Hg2MgZn3SSe5 (Cm)

This crystal was derived from Cd2Zn4SSe5 (Cm; itself made from ZnSe by substitution) by replacing Cd by Hg, then replacing 25% of the Zn by Mg in an ordered pattern.

Method
HSE06: hybrid DFT (VASP), gave the structure
r2SCAN: meta-GGA DFT (VASP), relaxed for itself
PET-OMAD-S: machine-learned potential, relaxed for itself

Computing times, on virtual CPUs of a shared Intel Xeon server
Method | k-points | One run
HSE06 (VASP) | 3×3×1 | 6.9 min on 6 CPUs
r2SCAN (VASP) | 6×6×2 | 4.2 min on 16 CPUs
HSE12 (VASP) | 4×4×1 | 6 min on 16 CPUs
PET-OMAD-S | n/a | under 1 s on 1 CPU
One run is the wall time to compute the 12-atom cell from scratch, at fixed geometry with those k-points, plus any analysis of its bands, orbitals and charges, which differs between methods. Semilocal runs correct the energies, forces and stresses of HSE06 (VASP) for a coarse k-mesh, and a single run's time leaves them out.

Spin-orbit coupling is left out of the properties listed below, though the crystal holds Hg. The formation energy's elemental references include the S8 molecule. The HSE06 k-mesh is coarse, which can put its gap about 0.1 eV off.

Properties
Property | HSE06 | r2SCAN | PET-OMAD-S
Band gap (eV) | 1.58 | 1.03 | n/a
Formation energy (eV/atom) | −0.759 | −0.738 | −0.603
Volume per atom (Å³) | 25.06 | 24.88 | 24.40
Bulk modulus (GPa) | n/a | n/a | 56
Harmonic-mean electron mass (m_e) | n/a | 0.108 | n/a

In HSE06 the gap is direct; the valence edge is mainly Se p; the conduction edge is mainly Se s, Hg s and Zn s. PBEsol in the program VASP disagrees on the band gap, giving 0.55 eV. Local-orbital LDA in the program SIESTA disagrees on the band gap, giving 0.57 eV.

Stability
At 0 K, PET-OMAD-S finds no imaginary vibration in a supercell of 48 atoms.

Structure
The crystal is monoclinic (Cm). Its primitive cell in extended XYZ format, in Å:
12
Lattice="6.8569 -2.065 -0.0144 6.8569 2.065 -0.0144 -5.0091 0 10.6316" pbc="T T T"
S 6.339 0 1.364
Mg 7.383 0 3.562
Zn -2.551 0 5.417
Zn 1.205 0 7.042
Zn 4.995 0 8.734
Se -2.368 0 10.024
Se 9.933 0 3.254
Se -0.121 0 4.95
Se 3.663 0 6.646
Se 7.426 0 8.258
Hg -4.967 0 10.591
Hg 3.821 0 1.781